Relaxed structures: HfWO5

A uniaxial stress strained HfWO5 along [100]. Positive strain is tensile. Indices refer to the conventional cell of the ordered crystal (Pmn21). The atoms and the rest of the lattice relaxed, so that the only stress is the imposed one.

HfWO5 (Pmn21), -0.5% uniaxial strain along [100], relaxed in PBEsol (VASP):
{"group": "Pmn2_1", "cell": {"a": 3.815, "b": 3.904, "c": 13.244}, "sites": [["Hf", "2a", 0, 0.9948, 0.1473], ["O", "2a", 0, 0.0186, 0.3289], ["O", "2a", 0, 0.4759, 0.8499], ["O", "2a", 0, 0.4951, 0.1286], ["O", "2a", 0, 0.9851, 0.988], ["O", "2a", 0, 0.997, 0.7031], ["W", "2a", 0, 0.932, 0.8541]]}

HfWO5 (Pmn21), -1% uniaxial strain along [100], relaxed in PBEsol (VASP):
{"group": "Pmn2_1", "cell": {"a": 3.796, "b": 3.905, "c": 13.279}, "sites": [["Hf", "2a", 0, 0.9946, 0.1468], ["O", "2a", 0, 0.0168, 0.3289], ["O", "2a", 0, 0.4762, 0.8502], ["O", "2a", 0, 0.4949, 0.1281], ["O", "2a", 0, 0.9851, 0.988], ["O", "2a", 0, 0.9969, 0.7035], ["W", "2a", 0, 0.9322, 0.8545]]}

HfWO5 (Pmn21), -1.5% uniaxial strain along [100], relaxed in PBEsol (VASP):
{"group": "Pmn2_1", "cell": {"a": 3.777, "b": 3.906, "c": 13.315}, "sites": [["Hf", "2a", 0, 0.9944, 0.1463], ["O", "2a", 0, 0.015, 0.3288], ["O", "2a", 0, 0.4765, 0.8505], ["O", "2a", 0, 0.4947, 0.1275], ["O", "2a", 0, 0.985, 0.988], ["O", "2a", 0, 0.9968, 0.7039], ["W", "2a", 0, 0.9322, 0.8548]]}

HfWO5 (Pmn21), -1.5% uniaxial strain along [100], other dimensions held, relaxed in PBEsol (VASP):
{"group": "Pmn2_1", "cell": {"a": 3.777, "b": 3.903, "c": 13.211}, "sites": [["Hf", "2a", 0, 0.9939, 0.1465], ["O", "2a", 0, 0.0176, 0.3289], ["O", "2a", 0, 0.4734, 0.8504], ["O", "2a", 0, 0.4943, 0.128], ["O", "2a", 0, 0.984, 0.9884], ["O", "2a", 0, 0.9965, 0.7034], ["W", "2a", 0, 0.929, 0.8544]]}
